Relaxed structures: MgZn5Se4Te2

In MgZn5Se4Te2, every Zn atom was replaced by Cd or Hg. Each began in the structure of MgZn5Se4Te2, and the atoms and the lattice relaxed within its symmetry.

MgZn5Se4Te2 (P31m), relaxed in r2SCAN:
{"group": "P31m", "cell": {"a": 7.172, "c": 6.804}, "sites": [["Mg", "1a", 0, 0, 0.5055], ["Se", "1a", 0, 0, 0.8881], ["Se", "3c", 0, 0.3398, 0.3723], ["Te", "2b", "1/3", "2/3", 0.8708], ["Zn", "2b", "1/3", "2/3", 0.4818], ["Zn", "3c", 0, 0.3205, 0.0115]]}

MgCd5Se4Te2 (P31m), relaxed in PBEsol:
{"group": "P31m", "cell": {"a": 7.586, "c": 7.155}, "sites": [["Cd", "2b", "1/3", "2/3", 0.4812], ["Cd", "3c", 0, 0.3162, 0.0113], ["Mg", "1a", 0, 0, 0.5027], ["Se", "1a", 0, 0, 0.8654], ["Se", "3c", 0, 0.3235, 0.3794], ["Te", "2b", "1/3", "2/3", 0.8737]]}

MgHg5Se4Te2 (P31m), relaxed in PBEsol:
{"group": "P31m", "cell": {"a": 7.624, "c": 7.21}, "sites": [["Hg", "2b", "1/3", "2/3", 0.4852], ["Hg", "3c", 0, 0.317, 0.0105], ["Mg", "1a", 0, 0, 0.5005], ["Se", "1a", 0, 0, 0.8625], ["Se", "3c", 0, 0.3233, 0.3785], ["Te", "2b", "1/3", "2/3", 0.8748]]}

MgCd5Se4Te2 (P31m), held on the lattice of MgZn5Se4Te2, relaxed in r2SCAN:
{"group": "P31m", "cell": {"a": 7.172, "c": 6.804}, "sites": [["Cd", "2b", "1/3", "2/3", 0.4775], ["Cd", "3c", 0, 0.3124, 0.0156], ["Mg", "1a", 0, 0, 0.5007], ["Se", "1a", 0, 0, 0.8535], ["Se", "3c", 0, 0.3188, 0.3836], ["Te", "2b", "1/3", "2/3", 0.8717]]}

MgCd5Se4Te2 (P31m), held on the lattice of MgZn5Se4Te2, relaxed in PBEsol:
{"group": "P31m", "cell": {"a": 7.13, "c": 6.763}, "sites": [["Cd", "2b", "1/3", "2/3", 0.4785], ["Cd", "3c", 0, 0.3126, 0.0154], ["Mg", "1a", 0, 0, 0.4993], ["Se", "1a", 0, 0, 0.8542], ["Se", "3c", 0, 0.3207, 0.3832], ["Te", "2b", "1/3", "2/3", 0.8718]]}
